Relaxed structures: NaCrN2

One point defect at a time was put into NaCrN2: Na vacancy; Na-on-Cr antisite. The perfect cell has 32 atoms. Its lattice was held, and the atoms relaxed.

NaCrN2 (I-42d), spin-polarized, relaxed in PBE (VASP):
{"group": "I-42d", "cell": {"a": 5.119, "c": 8.258}, "sites": [["Cr", "4a", 0, 0, 0], ["N", "8d", 0.1316, 0.25, 0.125], ["Na", "4b", 0, 0, 0.5]]}

A neutral Na vacancy in NaCrN2 (I-42d), 32-atom cell, spin-polarized, relaxed in PBE (VASP):
{"group": "I-4", "cell": {"a": 7.239, "c": 16.515}, "sites": [["Cr", "4e", 0, 0, 0.2518], ["Cr", "4f", 0, 0.5, 0.5002], ["Cr", "8g", 0.2496, 0.7504, 0.6251], ["N", "8g", 0.0585, 0.1889, 0.3142], ["N", "8g", 0.0613, 0.6885, 0.5628], ["N", "8g", 0.065, 0.1872, 0.8107], ["N", "8g", 0.0677, 0.6824, 0.0624], ["Na", "2b", 0, 0, 0.5], ["Na", "2c", 0, 0.5, 0.25], ["Na", "2d", 0, 0.5, 0.75], ["Na", "8g", 0.2234, 0.7675, 0.8903]]}

A neutral Na-on-Cr antisite in NaCrN2 (I-42d), 32-atom cell, spin-polarized, relaxed in PBE (VASP):
{"group": "I-4", "cell": {"a": 7.239, "c": 16.515}, "sites": [["Cr", "2a", 0, 0, 0], ["Cr", "2c", 0, 0.5, 0.25], ["Cr", "2d", 0, 0.5, 0.75], ["Cr", "8g", 0.2336, 0.7453, 0.8688], ["N", "8g", 0.0466, 0.7106, 0.8016], ["N", "8g", 0.0478, 0.2332, 0.5873], ["N", "8g", 0.0624, 0.6829, 0.3135], ["N", "8g", 0.0726, 0.1839, 0.06], ["Na", "2b", 0, 0, 0.5], ["Na", "4e", 0, 0, 0.274], ["Na", "4f", 0, 0.5, 0.0019], ["Na", "8g", 0.2267, 0.7593, 0.1326]]}
